Relaxed structures: Ba2SrCa

Films of Ba2SrCa with (110) faces were cut to different thicknesses. Each has the bulk's composition, and bare surfaces. The in-plane lattice was held at the bulk's, and all atoms relaxed.

Ba2SrCa (F-43m), relaxed in PBEsol:
{"group": "F-43m", "cell": {"a": 9.365}, "sites": [["Ba", "4a", 0, 0, 0], ["Ba", "4c", 0.25, 0.25, 0.25], ["Ca", "4d", 0.25, 0.25, 0.75], ["Sr", "4b", 0, 0, 0.5]]}

Ba2SrCa (F-43m), relaxed in r2SCAN+SOC:
{"group": "F-43m", "cell": {"a": 9.65}, "sites": [["Ba", "4a", 0, 0, 0], ["Ba", "4c", 0.25, 0.25, 0.25], ["Ca", "4d", 0.25, 0.25, 0.75], ["Sr", "4b", 0, 0, 0.5]]}

The (110) surface of Ba2SrCa (F-43m), 6.6 Å film, relaxed in r2SCAN:
8
Lattice="9.6505 0 0 0 6.8239 0 0 0 16.3138" pbc="T T F"
Ba 7.296 0 6.406
Ba 4.709 3.412 6.359
Sr 0.111 3.412 6.613
Ca 2.36 0 6.89
Ca 7.185 3.412 9.424
Sr 4.936 0 9.701
Ba 2.471 3.412 9.908
Ba 9.534 0 9.955

The (110) surface of Ba2SrCa (F-43m), 6.6 Å film, relaxed in PBEsol:
8
Lattice="9.3651 0 0 0 6.6221 0 0 0 16.3138" pbc="T T F"
Ba 7.074 0 6.44
Ba 4.573 3.311 6.408
Sr 0.105 3.311 6.624
Ca 2.296 0 6.893
Ca 6.978 3.311 9.42
Sr 4.788 0 9.689
Ba 9.256 0 9.906
Ba 2.391 3.311 9.874

The (110) surface of Ba2SrCa (F-43m), 6.6 Å film, relaxed in r2SCAN+SOC:
8
Lattice="9.6502 0 0 0 6.8237 0 0 0 16.3138" pbc="T T F"
Ba 7.297 0 6.407
Ba 4.708 3.412 6.358
Sr 0.111 3.412 6.612
Ca 2.359 0 6.891
Ca 7.184 3.412 9.422
Sr 4.936 0 9.702
Ba 2.472 3.412 9.907
Ba 9.533 0 9.956

The (110) surface of Ba2SrCa (F-43m), 9.9 Å film, relaxed in r2SCAN:
12
Lattice="9.6505 0 0 0 6.8239 0 0 0 19.6275" pbc="T T F"
Ba 7.253 0 6.356
Ba 4.779 3.412 6.425
Sr 0.034 3.412 6.588
Ca 2.403 0 6.723
Sr 4.89 0 9.814
Ba 9.606 0 9.814
Ba 2.431 3.412 9.814
Ca 7.213 3.412 9.814
Ca 2.403 0 12.904
Sr 0.034 3.412 13.04
Ba 4.779 3.412 13.202
Ba 7.253 0 13.271

The (110) surface of Ba2SrCa (F-43m), 9.9 Å film, relaxed in PBEsol:
12
Lattice="9.3651 0 0 0 6.6221 0 0 0 19.6275" pbc="T T F"
Ba 7.04 0 6.4
Ba 4.631 3.311 6.488
Sr 0.035 3.311 6.675
Ca 2.334 0 6.803
Sr 4.766 0 9.814
Ba 9.297 0 9.814
Ba 2.378 3.311 9.814
Ca 6.987 3.311 9.814
Ca 2.334 0 12.824
Sr 0.035 3.311 12.953
Ba 4.631 3.311 13.14
Ba 7.04 0 13.227

The (110) surface of Ba2SrCa (F-43m), 9.9 Å film, relaxed in r2SCAN+SOC:
12
Lattice="9.6502 0 0 0 6.8237 0 0 0 19.6275" pbc="T T F"
Ba 7.252 0 6.357
Ba 4.779 3.412 6.424
Sr 0.034 3.412 6.588
Ca 2.403 0 6.723
Sr 4.889 0 9.814
Ba 9.606 0 9.814
Ba 2.431 3.412 9.814
Ca 7.212 3.412 9.814
Ca 2.403 0 12.904
Sr 0.034 3.412 13.04
Ba 4.779 3.412 13.203
Ba 7.252 0 13.271

The (110) surface of Ba2SrCa (F-43m), 13.3 Å film, relaxed in r2SCAN:
16
Lattice="9.6505 0 0 0 6.8239 0 0 0 22.9413" pbc="T T F"
Ba 7.253 0 6.35
Ba 4.762 3.412 6.353
Sr 0.053 3.412 6.497
Ca 2.4 0 6.654
Ca 7.234 3.412 9.707
Ba 0.001 0 9.814
Sr 4.834 0 9.779
Ba 2.414 3.412 9.783
Ba 4.827 3.412 13.127
Ca 2.409 0 13.235
Ba 7.24 0 13.158
Sr 0.009 3.412 13.162
Ca 7.225 3.412 16.287
Sr 4.879 0 16.444
Ba 9.587 0 16.588
Ba 2.427 3.412 16.591

The (110) surface of Ba2SrCa (F-43m), 13.3 Å film, relaxed in PBEsol:
16
Lattice="9.3651 0 0 0 6.6221 0 0 0 22.9413" pbc="T T F"
Ba 7.033 0 6.463
Ba 4.625 3.311 6.48
Sr 0.044 3.311 6.629
Ca 2.338 0 6.785
Sr 4.705 0 9.836
Ba 2.353 3.311 9.812
Ca 7.011 3.311 9.762
Ba 9.351 0 9.85
Ba 7.036 0 13.129
Sr 0.022 3.311 13.105
Ba 4.669 3.311 13.091
Ca 2.329 0 13.179
Ca 7.021 3.311 16.156
Sr 4.727 0 16.312
Ba 9.308 0 16.461
Ba 2.35 3.311 16.478

The (110) surface of Ba2SrCa (F-43m), 13.3 Å film, relaxed in r2SCAN+SOC:
16
Lattice="9.6502 0 0 0 6.8237 0 0 0 22.9413" pbc="T T F"
Ba 7.252 0 6.352
Ba 4.761 3.412 6.352
Sr 0.054 3.412 6.496
Ca 2.4 0 6.656
Ca 7.234 3.412 9.706
Ba 0.002 0 9.816
Sr 4.834 0 9.781
Ba 2.414 3.412 9.781
Ba 4.827 3.412 13.126
Ca 2.409 0 13.236
Ba 7.239 0 13.16
Sr 0.009 3.412 13.161
Ca 7.225 3.412 16.285
Sr 4.879 0 16.445
Ba 9.586 0 16.589
Ba 2.427 3.412 16.589

The (110) surface of Ba2SrCa (F-43m), 16.6 Å film, relaxed in r2SCAN:
20
Lattice="9.6505 0 0 0 6.8239 0 0 0 26.255" pbc="T T F"
Ba 7.259 0 6.289
Ba 4.761 3.412 6.288
Sr 0.056 3.412 6.435
Ca 2.393 0 6.603
Sr 4.85 0 9.714
Ca 7.228 3.412 9.658
Ba 9.635 0 9.772
Ba 2.421 3.412 9.75
Ca 2.431 0 13.128
Ba 7.221 0 13.128
Ba 4.855 3.412 13.128
Sr 9.619 3.412 13.128
Sr 4.85 0 16.541
Ba 9.635 0 16.483
Ba 2.421 3.412 16.505
Ca 7.228 3.412 16.597
Ca 2.393 0 19.652
Sr 0.056 3.412 19.82
Ba 7.259 0 19.966
Ba 4.761 3.412 19.967

The (110) surface of Ba2SrCa (F-43m), 16.6 Å film, relaxed in PBEsol:
20
Lattice="9.3651 0 0 0 6.6221 0 0 0 26.255" pbc="T T F"
Ba 7.041 0 6.442
Ba 4.623 3.311 6.49
Sr 0.05 3.311 6.631
Ca 2.327 0 6.779
Sr 4.716 0 9.808
Ca 7.012 3.311 9.766
Ba 9.338 0 9.855
Ba 2.353 3.311 9.85
Ca 2.352 0 13.128
Ba 7.01 0 13.128
Ba 4.711 3.311 13.128
Sr 9.34 3.311 13.128
Sr 4.716 0 16.447
Ba 9.338 0 16.4
Ba 2.353 3.311 16.405
Ca 7.012 3.311 16.489
Ca 2.327 0 19.476
Sr 0.05 3.311 19.624
Ba 7.041 0 19.813
Ba 4.623 3.311 19.765

The (110) surface of Ba2SrCa (F-43m), 16.6 Å film, relaxed in r2SCAN+SOC:
20
Lattice="9.6502 0 0 0 6.8237 0 0 0 26.255" pbc="T T F"
Ba 7.259 0 6.291
Ba 4.761 3.412 6.286
Sr 0.056 3.412 6.436
Ca 2.393 0 6.604
Sr 4.849 0 9.714
Ca 7.227 3.412 9.658
Ba 9.635 0 9.774
Ba 2.422 3.412 9.751
Ca 2.433 0 13.128
Ba 7.219 0 13.128
Ba 4.856 3.412 13.128
Sr 9.618 3.412 13.128
Sr 4.849 0 16.541
Ba 9.635 0 16.481
Ba 2.422 3.412 16.504
Ca 7.227 3.412 16.597
Ca 2.393 0 19.651
Sr 0.056 3.412 19.819
Ba 7.259 0 19.964
Ba 4.761 3.412 19.969
